Relaxed structures: ScPdSi

Films of ScPdSi with (11-20) faces were cut to different thicknesses. Each has the bulk's composition, and bare surfaces. Indices refer to the conventional cell of the ordered crystal (P-6m2). The in-plane lattice was held at the bulk's, and all atoms relaxed.

ScPdSi (P-6m2), relaxed in PBEsol:
{"group": "P-6m2", "cell": {"a": 4.225, "c": 6.273}, "sites": [["Pd", "2h", "1/3", "2/3", 0.2418], ["Sc", "1a", 0, 0, 0], ["Sc", "1b", 0, 0, 0.5], ["Si", "2i", "2/3", "1/3", 0.285]]}

ScPdSi (P-6m2), relaxed in r2SCAN+SOC:
{"group": "P-6m2", "cell": {"a": 4.243, "c": 6.374}, "sites": [["Pd", "2h", "1/3", "2/3", 0.241], ["Sc", "1a", 0, 0, 0], ["Sc", "1b", 0, 0, 0.5], ["Si", "2i", "2/3", "1/3", 0.288]]}

The (11-20) surface of ScPdSi (P-6m2), 4.2 Å film, relaxed in r2SCAN:
12
Lattice="6.3711 0 0 0 7.3512 0 0 0 15.1124" pbc="T T F"
Pd 1.624 1.242 6.488
Pd 4.747 1.242 6.488
Sc 3.186 3.663 6.532
Si 1.918 6.068 6.473
Si 4.453 6.068 6.473
Sc 0 3.769 6.888
Sc 0 0.094 8.224
Si 1.918 2.393 8.639
Si 4.453 2.393 8.639
Pd 1.624 4.918 8.624
Pd 4.747 4.918 8.624
Sc 3.186 7.339 8.58

The (11-20) surface of ScPdSi (P-6m2), 4.2 Å film, relaxed in PBEsol:
12
Lattice="6.2736 0 0 0 7.3178 0 0 0 15.1124" pbc="T T F"
Pd 1.594 1.239 6.501
Pd 4.679 1.239 6.501
Sc 3.137 3.643 6.495
Si 1.878 6.057 6.479
Si 4.396 6.057 6.479
Sc 0 3.718 6.859
Sc 0 0.06 8.253
Si 1.878 2.398 8.633
Si 4.396 2.398 8.633
Pd 1.594 4.898 8.612
Pd 4.679 4.898 8.612
Sc 3.137 7.302 8.618

The (11-20) surface of ScPdSi (P-6m2), 4.2 Å film, relaxed in r2SCAN+SOC:
12
Lattice="6.3731 0 0 0 7.3498 0 0 0 15.1124" pbc="T T F"
Pd 1.624 1.242 6.488
Pd 4.749 1.242 6.488
Sc 3.187 3.662 6.527
Si 1.92 6.068 6.475
Si 4.453 6.068 6.475
Sc 0 3.766 6.887
Sc 0 0.091 8.225
Si 1.92 2.393 8.638
Si 4.453 2.393 8.638
Pd 1.624 4.917 8.624
Pd 4.749 4.917 8.624
Sc 3.187 7.337 8.586

The (11-20) surface of ScPdSi (P-6m2), 6.3 Å film, relaxed in r2SCAN (doubtful: the cells may differ in a second way, such as a distortion that only some of them made, so their differences needn't come from the stated change):
18
Lattice="6.3711 0 0 0 7.3512 0 0 0 17.2249" pbc="T T F"
Si 1.987 6.069 6.427
Si 4.384 6.069 6.427
Pd 1.454 1.162 6.63
Pd 4.917 1.162 6.63
Sc 3.186 3.399 6.63
Sc 0 3.996 6.684
Sc 3.186 0.255 8.612
Si 1.363 2.542 8.612
Si 5.008 2.542 8.612
Pd 1.806 4.977 8.612
Pd 4.565 4.977 8.612
Sc 0 7.155 8.612
Sc 0 3.996 10.541
Pd 1.454 1.162 10.595
Pd 4.917 1.162 10.595
Sc 3.186 3.399 10.595
Si 1.987 6.069 10.798
Si 4.384 6.069 10.798

The (11-20) surface of ScPdSi (P-6m2), 6.3 Å film, relaxed in PBEsol (doubtful: the cells may differ in a second way, such as a distortion that only some of them made, so their differences needn't come from the stated change):
18
Lattice="6.2736 0 0 0 7.3178 0 0 0 17.2249" pbc="T T F"
Si 1.932 6.049 6.442
Si 4.342 6.049 6.442
Pd 1.44 1.165 6.635
Pd 4.833 1.165 6.635
Sc 3.137 3.396 6.614
Sc 0 3.957 6.675
Sc 3.137 0.242 8.612
Si 1.343 2.529 8.612
Si 4.931 2.529 8.612
Pd 1.774 4.943 8.612
Pd 4.5 4.943 8.612
Sc 0 7.115 8.612
Pd 1.44 1.165 10.59
Pd 4.833 1.165 10.59
Sc 3.137 3.396 10.611
Sc 0 3.957 10.55
Si 1.932 6.049 10.783
Si 4.342 6.049 10.783

The (11-20) surface of ScPdSi (P-6m2), 6.3 Å film, relaxed in r2SCAN+SOC (doubtful: the cells may differ in a second way, such as a distortion that only some of them made, so their differences needn't come from the stated change):
18
Lattice="6.3731 0 0 0 7.3498 0 0 0 17.2249" pbc="T T F"
Si 1.99 6.069 6.426
Si 4.383 6.069 6.426
Pd 1.449 1.16 6.628
Pd 4.924 1.16 6.628
Sc 3.187 3.392 6.637
Sc 0 3.999 6.691
Sc 3.187 0.261 8.612
Si 1.366 2.539 8.612
Si 5.008 2.539 8.612
Pd 1.808 4.979 8.612
Pd 4.565 4.979 8.612
Sc 0 7.153 8.612
Sc 0 3.999 10.534
Pd 1.449 1.16 10.597
Pd 4.924 1.16 10.597
Sc 3.187 3.392 10.588
Si 1.99 6.069 10.799
Si 4.383 6.069 10.799

The (11-20) surface of ScPdSi (P-6m2), 8.4 Å film, relaxed in r2SCAN:
24
Lattice="6.3711 0 0 0 7.3512 0 0 0 19.3373" pbc="T T F"
Si 1.916 6.047 6.429
Si 4.455 6.047 6.429
Sc 3.186 3.638 6.472
Pd 1.488 1.194 6.577
Pd 4.883 1.194 6.577
Sc 0 3.873 6.741
Sc 3.186 0.002 8.507
Sc 0 7.318 8.539
Si 1.866 2.487 8.572
Si 4.505 2.487 8.572
Pd 1.649 4.91 8.712
Pd 4.722 4.91 8.712
Pd 1.649 1.235 10.625
Pd 4.722 1.235 10.625
Sc 0 3.643 10.798
Sc 3.186 3.677 10.83
Si 1.866 6.162 10.766
Si 4.505 6.162 10.766
Sc 0 0.197 12.597
Pd 1.488 4.87 12.76
Pd 4.883 4.87 12.76
Si 1.916 2.371 12.908
Si 4.455 2.371 12.908
Sc 3.186 7.314 12.865

The (11-20) surface of ScPdSi (P-6m2), 8.4 Å film, relaxed in PBEsol:
24
Lattice="6.2736 0 0 0 7.3178 0 0 0 19.3373" pbc="T T F"
Si 1.865 6.025 6.448
Si 4.408 6.025 6.448
Sc 3.137 3.616 6.482
Pd 1.478 1.188 6.587
Pd 4.796 1.188 6.587
Sc 0 3.826 6.732
Sc 3.137 0.009 8.523
Sc 0 7.286 8.547
Si 1.81 2.48 8.584
Si 4.463 2.48 8.584
Pd 1.619 4.892 8.704
Pd 4.655 4.892 8.704
Pd 1.619 1.233 10.633
Pd 4.655 1.233 10.633
Sc 0 3.627 10.79
Sc 3.137 3.667 10.814
Si 1.81 6.139 10.753
Si 4.463 6.139 10.753
Sc 0 0.167 12.606
Pd 1.478 4.847 12.75
Pd 4.796 4.847 12.75
Si 1.865 2.366 12.89
Si 4.408 2.366 12.89
Sc 3.137 7.275 12.856

The (11-20) surface of ScPdSi (P-6m2), 8.4 Å film, relaxed in r2SCAN+SOC:
24
Lattice="6.3731 0 0 0 7.3498 0 0 0 19.3373" pbc="T T F"
Si 1.918 6.046 6.43
Si 4.455 6.046 6.43
Sc 3.187 3.636 6.471
Pd 1.488 1.194 6.577
Pd 4.885 1.194 6.577
Sc 0 3.872 6.741
Sc 3.187 0.003 8.507
Sc 0 7.317 8.541
Si 1.866 2.486 8.572
Si 4.507 2.486 8.572
Pd 1.65 4.91 8.711
Pd 4.723 4.91 8.711
Pd 1.65 1.235 10.626
Pd 4.723 1.235 10.626
Sc 0 3.642 10.797
Sc 3.187 3.677 10.83
Si 1.866 6.161 10.765
Si 4.507 6.161 10.765
Sc 0 0.197 12.596
Pd 1.488 4.869 12.76
Pd 4.885 4.869 12.76
Si 1.918 2.371 12.908
Si 4.455 2.371 12.908
Sc 3.187 7.311 12.867

The (11-20) surface of ScPdSi (P-6m2), 10.6 Å film, relaxed in r2SCAN (doubtful: the cells may differ in a second way, such as a distortion that only some of them made, so their differences needn't come from the stated change):
30
Lattice="6.3711 0 0 0 7.3512 0 0 0 21.4497" pbc="T T F"
Si 1.968 6.043 6.44
Si 4.404 6.043 6.44
Pd 1.525 1.18 6.599
Pd 4.846 1.18 6.599
Sc 0 3.977 6.627
Sc 3.186 3.512 6.66
Sc 0 7.147 8.5
Sc 3.186 0.191 8.567
Si 1.271 2.482 8.616
Si 5.1 2.482 8.616
Pd 1.752 4.915 8.676
Pd 4.619 4.915 8.676
Pd 1.429 1.221 10.725
Pd 4.942 1.221 10.725
Sc 3.186 3.442 10.725
Sc 0 3.904 10.725
Si 1.921 6.173 10.725
Si 4.45 6.173 10.725
Si 1.271 2.482 12.834
Si 5.1 2.482 12.834
Pd 1.752 4.915 12.773
Pd 4.619 4.915 12.773
Sc 3.186 0.191 12.883
Sc 0 7.147 12.95
Sc 3.186 3.512 14.789
Sc 0 3.977 14.823
Pd 1.525 1.18 14.85
Pd 4.846 1.18 14.85
Si 1.968 6.043 15.01
Si 4.404 6.043 15.01

The (11-20) surface of ScPdSi (P-6m2), 10.6 Å film, relaxed in PBEsol (doubtful: the cells may differ in a second way, such as a distortion that only some of them made, so their differences needn't come from the stated change):
30
Lattice="6.2736 0 0 0 7.3178 0 0 0 21.4497" pbc="T T F"
Si 1.92 6.025 6.468
Si 4.353 6.025 6.468
Pd 1.492 1.174 6.609
Pd 4.782 1.174 6.609
Sc 0 3.929 6.642
Sc 3.137 3.478 6.66
Sc 0 7.121 8.521
Sc 3.137 0.204 8.591
Si 1.279 2.475 8.627
Si 4.994 2.475 8.627
Pd 1.727 4.898 8.679
Pd 4.547 4.898 8.679
Pd 1.411 1.214 10.725
Pd 4.863 1.214 10.725
Sc 3.137 3.423 10.725
Sc 0 3.874 10.725
Si 1.867 6.142 10.725
Si 4.406 6.142 10.725
Si 1.279 2.475 12.822
Si 4.994 2.475 12.822
Pd 1.727 4.898 12.771
Pd 4.547 4.898 12.771
Sc 3.137 0.204 12.858
Sc 0 7.121 12.929
Pd 1.492 1.174 14.841
Pd 4.782 1.174 14.841
Sc 3.137 3.478 14.79
Sc 0 3.929 14.808
Si 1.92 6.025 14.981
Si 4.353 6.025 14.981

The (11-20) surface of ScPdSi (P-6m2), 10.6 Å film, relaxed in r2SCAN+SOC (doubtful: the cells may differ in a second way, such as a distortion that only some of them made, so their differences needn't come from the stated change):
30
Lattice="6.3731 0 0 0 7.3498 0 0 0 21.4497" pbc="T T F"
Si 1.97 6.042 6.443
Si 4.403 6.042 6.443
Pd 1.524 1.179 6.6
Pd 4.849 1.179 6.6
Sc 0 3.977 6.628
Sc 3.187 3.505 6.662
Sc 0 7.145 8.503
Sc 3.187 0.196 8.57
Si 1.273 2.482 8.615
Si 5.1 2.482 8.615
Pd 1.756 4.915 8.678
Pd 4.617 4.915 8.678
Pd 1.424 1.221 10.725
Pd 4.949 1.221 10.725
Sc 3.187 3.435 10.725
Sc 0 3.906 10.725
Si 1.923 6.173 10.725
Si 4.45 6.173 10.725
Si 1.273 2.482 12.834
Si 5.1 2.482 12.834
Pd 1.756 4.915 12.772
Pd 4.617 4.915 12.772
Sc 3.187 0.196 12.88
Sc 0 7.145 12.947
Pd 1.524 1.179 14.85
Pd 4.849 1.179 14.85
Sc 3.187 3.505 14.788
Sc 0 3.977 14.821
Si 1.97 6.042 15.006
Si 4.403 6.042 15.006
